Relaxed structures: ScInN2

Biaxial strain was applied to ScInN2 in the (0001) plane. Positive strain is tensile. Indices refer to the conventional cell of the ordered crystal (R-3m). On the cubic axes of the simpler crystal in which Sc and In aren't told apart, (0001) is of the type {111}. The atoms and the rest of the lattice relaxed, so that the only stress is the imposed one.

ScInN2 (R-3m), -0.75% biaxial strain in the (0001) plane, relaxed in PBEsol (VASP):
{"group": "R-3m", "cell": {"a": 3.227, "c": 15.635}, "sites": [["In", "3b", 0, 0, 0.5], ["N", "6c", 0, 0, 0.2543], ["Sc", "3a", 0, 0, 0]]}

ScInN2 (R-3m), +0.75% biaxial strain in the (0001) plane, relaxed in PBEsol (VASP):
{"group": "R-3m", "cell": {"a": 3.276, "c": 15.502}, "sites": [["In", "3b", 0, 0, 0.5], ["N", "6c", 0, 0, 0.2543], ["Sc", "3a", 0, 0, 0]]}

ScInN2 (R-3m), +1.5% biaxial strain in the (0001) plane, relaxed in PBEsol (VASP):
{"group": "R-3m", "cell": {"a": 3.301, "c": 15.436}, "sites": [["In", "3b", 0, 0, 0.5], ["N", "6c", 0, 0, 0.2544], ["Sc", "3a", 0, 0, 0]]}

ScInN2 (R-3m), +1.5% biaxial strain in the (0001) plane, other dimensions held, relaxed in PBEsol (VASP):
{"group": "R-3m", "cell": {"a": 3.301, "c": 15.569}, "sites": [["In", "3b", 0, 0, 0.5], ["N", "6c", 0, 0, 0.2544], ["Sc", "3a", 0, 0, 0]]}
